Relaxed structures: AlSb

Films of AlSb with (11-20) faces were cut to different thicknesses. Each has the bulk's composition, and bare surfaces. The in-plane lattice was held at the bulk's, and all atoms relaxed.

The (11-20) surface of AlSb (P63mc), 4.4 Å film, relaxed in r2SCAN (VASP):
8
Lattice="7.1837 0 0 0 7.5489 0 0 0 15.1792" pbc="T T F"
Sb 4.625 1.191 6.249
Sb 1.033 6.358 6.249
Al 7.048 0.942 7.259
Al 3.456 6.606 7.259
Al 3.456 2.832 7.92
Al 7.048 4.717 7.92
Sb 1.033 2.583 8.931
Sb 4.625 4.966 8.931
